Hexagonal MgFeGe from first principles

This crystal was built from ScFeGe (P-62m) by replacing Sc by Mg.

The geometry is from PBEsol (VASP, 500 eV cutoff) under symmetry constraints. Values from the machine-learned potential SevenNet-0 and r2SCAN (VASP) follow a separate relaxation.

Computing times, on virtual CPUs of a shared server
Method | k-points | One run
PBEsol (VASP) | 6×6×9 | 82 s on 8 CPUs
r2SCAN (VASP) | 6×6×9 | 3 min on 8 CPUs
SevenNet-0 | n/a | under 1 s on 1 CPU
One run is the wall time to compute the 9-atom cell from scratch, at fixed geometry with those k-points, plus any analysis of its bands, orbitals and charges, which differs between methods.

The density of states is a broadened average over interpolated bands, and can be 20% or more from the value at the Fermi level itself. The spins were started parallel, and another order may lie lower.

data_MgFeGe
_symmetry_space_group_name_H-M 'P-62m'
_symmetry_Int_Tables_number 189
_cell_length_a 6.256
_cell_length_b 6.256
_cell_length_c 4.015
_cell_angle_alpha 90
_cell_angle_beta 90
_cell_angle_gamma 120
loop_
_atom_site_label
_atom_site_fract_x
_atom_site_fract_y
_atom_site_fract_z
Mg1 0 0.5674 0.5
Fe1 0 0.224 0
Ge1 0 0 0.5
Ge2 0.3333 0.6667 0

Property | PBEsol | SevenNet-0 | r2SCAN
Formation energy (eV/atom) | −0.110 | −0.218 | n/a
Spin moment per atom (μB) | 0.61 | n/a | 0.84
Volume per atom (Å³) | 15.12 | 15.05 | n/a
Bulk modulus (GPa) | n/a | 86 | n/a
Density of states at E_F (states/eV per atom) | 0.77 | n/a | 0.56

It has no band gap in PBEsol, and the states at the Fermi level are mainly Fe d.

At 0 K, SevenNet-0 finds no imaginary vibration in a supercell of 72 atoms.